Tetragonal Zn4S2TeSe from first principles

Zn4S2TeSe was modelled from Cd2SSe (P-4m2; itself made from CdS by substitution) by replacing Cd by Zn, then making a 1 + 1 superlattice of Se and Te (001) planes.

PBEsol: plane-wave DFT (GPAW), gave the structure
HSE06@PBE: hybrid DFT (GPAW), at the PBEsol geometry
SevenNet-l3i5: machine-learned potential, relaxed for itself
LAK: meta-GGA DFT (VASP), at the PBEsol geometry

Computing times, on virtual CPUs of a shared server
Method | k-points | One run
PBEsol (GPAW) | 6×6×2 | 1.9 min on 2 CPUs
LAK (VASP) | 6×6×2 | not given
HSE06@PBE (GPAW) | 4×4×1 | 85 s on 2 CPUs
SevenNet-l3i5 | n/a | under 1 s on 1 CPU
One run is the wall time to compute the 8-atom cell from scratch, at fixed geometry with those k-points, plus any analysis of its bands, orbitals and charges, which differs between methods.

Spin-orbit coupling is left out of the properties listed below, though the crystal holds Te. The formation energy's elemental references include the S8 molecule.

Property | Method and value
Band gap (eV) | PBEsol gives 1.06, HSE06@PBE gives 2.01, LAK gives 1.97
Formation energy (eV/atom) | PBEsol gives −0.641, SevenNet-l3i5 gives −0.668
Volume per atom (Å³) | PBEsol gives 21.96, SevenNet-l3i5 gives 23.31
Bulk modulus (GPa) | SevenNet-l3i5 gives 59
Harmonic-mean electron mass (m_e) | PBEsol gives 0.126, LAK gives 0.206

In PBEsol the gap is direct in this ordered cell; the conduction edge is mainly Zn s and S s. The force field Stillinger-Weber disagrees on the bulk modulus, giving 90 GPa.

At 0 K, SevenNet-l3i5 finds no imaginary vibration in a supercell of 32 atoms.

The crystal is tetragonal (P-4m2). Its primitive cell in fractional coordinates:
a, b, c = 3.971, 3.971, 11.143 Å; α, β, γ = 90°, 90°, 90°
S 0 0 0.2602
S 0 0 0.7398
Te 0.5 0.5 0
Se 0.5 0.5 0.5
Zn 0.5 0 0.1463
Zn 0.5 0 0.6263
Zn 0 0.5 0.3737
Zn 0 0.5 0.8537